Relaxed structures: Mg3Pb5S7Se

In Mg3Pb5S7Se, one S atom in 21 (site 7 of 7) was replaced by Cl or Te. All runs used one cell of 48 atoms, in which the atoms and the lattice relaxed.

Mg3Pb5S7Se (Cm), relaxed in r2SCAN+rVV10:
{"group": "Cm", "cell": {"a": 6.919, "b": 3.995, "c": 26.982, "beta": 94.9}, "sites": [["Mg", "2a", 0.0011, 0.5, 0.5034], ["Mg", "2a", 0.132, 0, 0.3965], ["Mg", "2a", 0.3701, 0.5, 0.61], ["Pb", "2a", 0.1215, 0.5, 0.8644], ["Pb", "2a", 0.2434, 0, 0.7299], ["Pb", "2a", 0.2557, 0.5, 0.2673], ["Pb", "2a", 0.3776, 0, 0.1331], ["Pb", "2a", 0.4996, 0.5, 0.9987], ["S", "2a", 0.0535, 0.5, 0.6599], ["S", "2a", 0.0664, 0, 0.1996], ["S", "2a", 0.1852, 0, 0.5555], ["S", "2a", 0.1884, 0.5, 0.0652], ["S", "2a", 0.3103, 0, 0.9308], ["S", "2a", 0.3163, 0.5, 0.449], ["S", "2a", 0.4322, 0.5, 0.7964], ["Se", "2a", 0.4466, 0, 0.3403]]}

Cl substituting for S (site 7 of 7) in Mg3Pb5S7Se (Cm), 1 in 21, spin-polarized, relaxed in r2SCAN:
48
Lattice="-5.9686 -3.446 -0.0091 0.0093 -6.9081 -0.0046 2.0205 1.1666 27.4368" pbc="T T T"
Pb -4.059 -6.852 0.122
Pb -1.986 -3.551 0.127
Pb -5.883 -3.397 0.12
S -1.977 -5.739 1.919
S -3.981 -2.298 1.915
S 0.019 -2.304 1.923
Pb -3.963 -4.592 3.794
Pb 0.02 -4.599 3.798
Pb -1.977 -1.142 3.814
S -3.945 -6.896 5.64
S -1.967 -3.431 5.645
S 0.011 0.006 5.651
Pb -1.963 -5.741 7.464
Pb -3.959 -2.286 7.464
Pb 0.024 -2.291 7.468
S -3.95 -4.584 9.376
S 0.033 -4.591 9.381
S -1.963 -1.133 9.374
Mg -3.95 -6.889 10.721
Mg -1.963 -3.438 10.725
Mg 0.024 0.014 10.729
S -1.965 -5.743 12.206
S -3.957 -2.285 12.206
S 0.022 -2.292 12.211
Mg -3.96 -4.59 13.61
Mg 0.023 -4.597 13.614
Mg -1.972 -1.139 13.614
S -3.964 -6.897 15.087
S -1.977 -3.446 15.092
S 0.01 0.006 15.089
Mg -1.974 -5.75 16.503
Mg -3.972 -2.293 16.503
Mg 0.011 -2.297 16.507
Se -3.978 -4.593 18.032
Se 0.012 -4.611 18.036
Se -1.976 -1.141 18.035
Pb -3.962 -6.897 20.017
Pb -1.976 -3.445 20.022
Pb 0.011 0.006 20.004
S -1.984 -5.739 21.877
S -3.955 -2.283 21.881
S 0.016 -2.311 21.881
Pb -3.871 -4.641 23.679
Pb 0.023 -4.494 23.684
Pb -2.058 -1.188 23.684
S -3.949 -6.892 25.588
S -1.965 -3.436 25.592
Cl 0.023 0.013 25.608

Cl substituting for S (site 7 of 7) in Mg3Pb5S7Se (Cm), 1 in 21, spin-polarized, relaxed in PBEsol:
48
Lattice="-5.9232 -3.4198 -0.0081 0.0074 -6.8524 -0.0041 2.0022 1.156 27.1169" pbc="T T T"
Pb -4.026 -6.801 0.12
Pb -1.972 -3.519 0.125
Pb -5.843 -3.373 0.119
S -1.965 -5.702 1.898
S -3.948 -2.279 1.896
S 0.01 -2.283 1.902
Pb -3.938 -4.559 3.744
Pb 0.014 -4.564 3.748
Pb -1.966 -1.135 3.754
S -3.925 -6.844 5.562
S -1.959 -3.409 5.566
S 0.007 0.004 5.57
Pb -1.955 -5.699 7.363
Pb -3.936 -2.272 7.363
Pb 0.017 -2.276 7.367
S -3.928 -4.553 9.245
S 0.024 -4.558 9.25
S -1.955 -1.129 9.247
Mg -3.927 -6.838 10.584
Mg -1.955 -3.415 10.588
Mg 0.017 0.01 10.592
S -1.954 -5.699 12.052
S -3.931 -2.27 12.052
S 0.018 -2.275 12.056
Mg -3.933 -4.555 13.449
Mg 0.019 -4.561 13.453
Mg -1.96 -1.131 13.453
S -3.934 -6.842 14.911
S -1.962 -3.418 14.915
S 0.01 0.006 14.914
Mg -1.958 -5.702 16.318
Mg -3.939 -2.274 16.318
Mg 0.013 -2.277 16.322
Se -3.943 -4.555 17.839
Se 0.014 -4.569 17.843
Se -1.959 -1.131 17.843
Pb -3.929 -6.84 19.802
Pb -1.958 -3.416 19.806
Pb 0.015 0.008 19.801
S -1.96 -5.696 21.637
S -3.928 -2.268 21.639
S 0.018 -2.282 21.641
Pb -3.844 -4.601 23.42
Pb 0.024 -4.461 23.424
Pb -2.038 -1.177 23.424
S -3.92 -6.836 25.304
S -1.95 -3.41 25.309
Cl 0.023 0.013 25.317

Cl substituting for S (site 7 of 7) in Mg3Pb5S7Se (Cm), 1 in 21, spin-polarized, relaxed in r2SCAN+rVV10:
48
Lattice="-5.9402 -3.4296 -0.005 0.0046 -6.8671 -0.0025 1.9968 1.1529 27.3581" pbc="T T T"
Pb -4.037 -6.818 0.123
Pb -1.978 -3.525 0.126
Pb -5.861 -3.384 0.122
S -1.974 -5.709 1.916
S -3.965 -2.289 1.913
S 0.014 -2.292 1.918
Pb -3.952 -4.571 3.786
Pb 0.01 -4.575 3.789
Pb -1.974 -1.14 3.798
S -3.939 -6.863 5.625
S -1.969 -3.418 5.628
S 0.002 0.001 5.631
Pb -1.967 -5.715 7.444
Pb -3.951 -2.281 7.444
Pb 0.012 -2.284 7.446
S -1.967 -1.135 9.348
S -3.946 -4.568 9.351
S 0.016 -4.571 9.354
Mg -3.946 -6.857 10.695
Mg -1.967 -3.426 10.697
Mg 0.012 0.007 10.699
S -1.967 -5.715 12.172
S -3.947 -2.279 12.172
S 0.012 -2.283 12.175
Mg -3.951 -4.57 13.575
Mg 0.011 -4.574 13.578
Mg -1.971 -1.138 13.577
S -3.952 -6.861 15.047
S -1.973 -3.429 15.05
S 0.006 0.004 15.046
Mg -1.972 -5.719 16.46
Mg -3.956 -2.284 16.46
Mg 0.007 -2.286 16.463
Se -3.962 -4.569 17.985
Se 0.007 -4.584 17.987
Se -1.968 -1.136 17.987
Pb -3.95 -6.861 19.965
Pb -1.972 -3.428 19.968
Pb 0.007 0.004 19.957
S -1.981 -5.71 21.82
S -3.942 -2.276 21.822
S 0.009 -2.298 21.823
Pb -3.867 -4.617 23.619
Pb 0.013 -4.478 23.622
Pb -2.052 -1.184 23.623
S -3.943 -6.858 25.524
S -1.966 -3.424 25.526
Cl 0.013 0.007 25.537

Te substituting for S (site 7 of 7) in Mg3Pb5S7Se (Cm), 1 in 21, relaxed in r2SCAN:
48
Lattice="-6.0454 -3.4903 -0.0001 0.0007 -6.9819 -0.0001 2.0155 1.1637 27.1096" pbc="T T T"
Pb -4.14 -6.918 0.128
Pb -2.015 -3.618 0.128
Pb -5.935 -3.427 0.129
S -2.014 -5.873 1.963
S -3.983 -2.299 1.963
S -0.047 -2.299 1.963
Pb -4.03 -4.654 3.745
Pb 0.001 -4.654 3.745
Pb -2.015 -1.163 3.74
S -4.047 -6.971 5.577
S -2.014 -3.511 5.577
S 0.019 0.011 5.575
Pb -2.014 -5.82 7.354
Pb -4.028 -2.325 7.354
Pb -0.001 -2.326 7.354
S -4.027 -4.654 9.236
S 0.003 -4.652 9.236
S -2.014 -1.163 9.255
Mg -4.027 -6.981 10.575
Mg -2.013 -3.489 10.575
Mg 0.001 0 10.577
S -2.012 -5.816 12.053
S -4.035 -2.33 12.053
S 0.003 -2.326 12.053
Mg -4.028 -4.655 13.444
Mg 0.001 -4.652 13.444
Mg -2.017 -1.164 13.445
S -4.029 -6.982 14.912
S -2.015 -3.489 14.912
S -0.001 -0.001 14.925
Mg -2.016 -5.819 16.32
Mg -4.03 -2.327 16.32
Mg -0.001 -2.328 16.32
Se -4.016 -4.664 17.839
Se -0.001 -4.637 17.839
Se -2.032 -1.173 17.84
Pb -4.03 -6.982 19.787
Pb -2.015 -3.491 19.787
Pb 0 0 19.804
S -1.964 -5.848 21.622
S -4.082 -2.357 21.622
S 0 -2.268 21.622
Pb -3.933 -4.711 23.403
Pb 0 -4.542 23.403
Pb -2.113 -1.22 23.403
S -4.03 -6.981 25.35
Te 0 0 25.342
S -2.015 -3.491 25.35

Te substituting for S (site 7 of 7) in Mg3Pb5S7Se (Cm), 1 in 21, relaxed in PBEsol:
48
Lattice="-5.9975 -3.4627 0.0001 0.0006 -6.9264 0 1.9988 1.154 26.7831" pbc="T T T"
Pb -4.107 -6.863 0.137
Pb -1.999 -3.589 0.137
Pb -5.888 -3.399 0.136
S -1.999 -5.833 1.933
S -3.945 -2.278 1.933
S -0.053 -2.278 1.933
Pb -3.997 -4.617 3.692
Pb 0.001 -4.617 3.692
Pb -1.998 -1.154 3.713
S -4.015 -6.915 5.495
S -1.998 -3.483 5.495
S 0.019 0.011 5.495
Pb -1.998 -5.774 7.26
Pb -3.995 -2.307 7.26
Pb -0.002 -2.307 7.26
S -3.996 -4.616 9.108
S 0.002 -4.616 9.108
S -1.998 -1.154 9.121
Mg -3.996 -6.926 10.442
Mg -1.998 -3.462 10.442
Mg 0.001 0 10.443
S -1.997 -5.77 11.894
S -4.002 -2.311 11.894
S 0.002 -2.308 11.893
Mg -3.996 -4.619 13.285
Mg 0 -4.615 13.285
Mg -2.002 -1.156 13.285
S -3.998 -6.927 14.728
S -1.999 -3.462 14.728
S -0.001 -0.001 14.739
Mg -1.998 -5.774 16.133
Mg -4.001 -2.31 16.133
Mg -0.001 -2.307 16.133
Se -3.984 -4.627 17.635
Se -0.001 -4.601 17.635
Se -2.017 -1.164 17.636
Pb -3.999 -6.927 19.58
Pb -2 -3.464 19.58
Pb -0.001 0 19.563
S -1.946 -5.804 21.368
S -4.054 -2.34 21.368
S -0.001 -2.247 21.368
Pb -3.897 -4.677 23.133
Pb -0.001 -4.5 23.133
Pb -2.103 -1.214 23.133
S -3.998 -6.926 25.041
S -1.999 -3.463 25.041
Te 0 0 25.041

Te substituting for S (site 7 of 7) in Mg3Pb5S7Se (Cm), 1 in 21, relaxed in r2SCAN+rVV10:
48
Lattice="-6.0149 -3.4727 0 0.0006 -6.9464 0 2.005 1.1576 27.0213" pbc="T T T"
Pb -4.119 -6.883 0.131
Pb -2.005 -3.599 0.131
Pb -5.906 -3.41 0.132
S -2.004 -5.848 1.952
S -3.958 -2.285 1.952
S -0.051 -2.285 1.952
Pb -4.009 -4.63 3.729
Pb 0.001 -4.631 3.729
Pb -2.004 -1.157 3.738
S -4.028 -6.935 5.553
S -2.004 -3.494 5.553
S 0.019 0.011 5.551
Pb -2.004 -5.791 7.331
Pb -4.007 -2.313 7.331
Pb -0.002 -2.314 7.331
S -4.008 -4.63 9.204
S 0.002 -4.629 9.204
S -2.004 -1.157 9.22
Mg -4.008 -6.946 10.544
Mg -2.004 -3.472 10.544
Mg 0 0 10.546
S -2.003 -5.787 12.01
S -4.014 -2.318 12.01
S 0.003 -2.315 12.01
Mg -4.008 -4.632 13.405
Mg 0 -4.628 13.405
Mg -2.007 -1.159 13.405
S -4.009 -6.947 14.861
S -2.005 -3.472 14.861
S -0.001 -0.001 14.873
Mg -2.005 -5.79 16.271
Mg -4.011 -2.316 16.271
Mg -0.001 -2.315 16.271
Se -3.996 -4.64 17.78
Se -0.001 -4.614 17.78
Se -2.021 -1.167 17.781
Pb -4.01 -6.946 19.733
Pb -2.005 -3.473 19.733
Pb 0 0 19.733
S -1.952 -5.82 21.55
S -4.063 -2.346 21.55
S -0.001 -2.255 21.55
Pb -3.91 -4.689 23.331
Pb 0 -4.515 23.331
Pb -2.106 -1.216 23.331
S -4.01 -6.946 25.262
S -2.005 -3.473 25.262
Te 0 0 25.259
